Relaxed structures: MgZnO2

In MgZnO2, every Mg atom was replaced by Ca, Cd or Sn. Each began in the structure of MgZnO2, and the atoms and the lattice relaxed within its symmetry.

SnZnO2 (I41/amd), unstable to distortion according to a learned potential, relaxed in PBEsol (VASP):
{"group": "I4_1/amd", "origin": 2, "cell": {"a": 4.828, "c": 9.023}, "sites": [["O", "8e", 0, 0.25, 0.0917], ["Sn", "4b", 0, 0.25, 0.375], ["Zn", "4a", 0, 0.25, 0.875]]}
